Monoclinic Ba4Sn2SiGe9 from first principles

Ba4Sn2SiGe9 was derived from BaGe3 (I4/mmm) by replacing 25% of the Ge by Sn in an ordered pattern, then replacing 33.3% of the Sn by Si in an ordered pattern.

Structure relaxed by PBEsol in our DFT code. Also run on that structure: the hybrid HSE06 (our DFT code). Relaxed separately: the machine-learned potential PET-MAD-S 1.6.

Computing times, on virtual CPUs of a shared Intel Xeon server
Method | k-points | One run
PBEsol (our DFT code) | 5×5×5 | 3.7 min on 2 CPUs
r2SCAN (GPAW) | 5×5×5 | not given
HSE06 (our DFT code) | 5×5×5 | 3.8 min on 12 CPUs
HSE12s (our DFT code) | 5×5×5 | 3.6 min on 12 CPUs
PET-MAD-S 1.6 | n/a | under 1 s on 1 CPU
One run is the wall time to compute the 16-atom cell from scratch, at fixed geometry with those k-points, plus any analysis of its bands, orbitals and charges, which differs between methods.

HSE06 tends to make a metal's bands too wide and its moments too large, so a GGA is often nearer to measurement. The density of states is a broadened average over interpolated bands, and can be 20% or more from the value at the Fermi level itself.

The crystal is monoclinic (Cm). Its primitive cell in extended XYZ format, in Å:
16
Lattice="4.8376 5.492 -4.1971 4.8376 -5.492 -4.1971 -8.5314 0 0.0138" pbc="T T T"
Ge -1.306 -1.793 -1.486
Ge 2.433 1.835 -6.946
Ge -1.306 1.793 -1.486
Ge 2.433 -1.835 -6.946
Ge 2.394 0 -4.951
Ge -2.57 -1.856 -5.077
Ge -3.269 0 -1.665
Ge 4.518 0 -6.486
Ge -2.57 1.856 -5.077
Si -1.514 0 -3.521
Sn 3.865 1.968 -3.378
Sn 3.865 -1.968 -3.378
Ba 0.538 2.736 -4.151
Ba 0.538 -2.736 -4.151
Ba 1.594 0 -1.419
Ba -0.492 0 -6.924

Property | Method and value
Formation energy (eV/atom) | PBEsol gives −0.387, PET-MAD-S 1.6 gives −0.346
Volume per atom (Å³) | PBEsol gives 24.54, PET-MAD-S 1.6 gives 26.40
Bulk modulus (GPa) | PET-MAD-S 1.6 gives 33
Density of states within 0.4 eV of E_F (states/eV per atom) | PBEsol gives 0.42, HSE06 gives 0.34

It has no band gap in PBEsol. It has none in HSE06 or HSE12s either.

At 0 K, PET-MAD-S 1.6 finds no imaginary vibration at the zone centre. Its PBEsol energy of mixing from Ba4Sn3Ge9 and Ba4Si3Ge9 in the Cm structure is +5 meV/atom.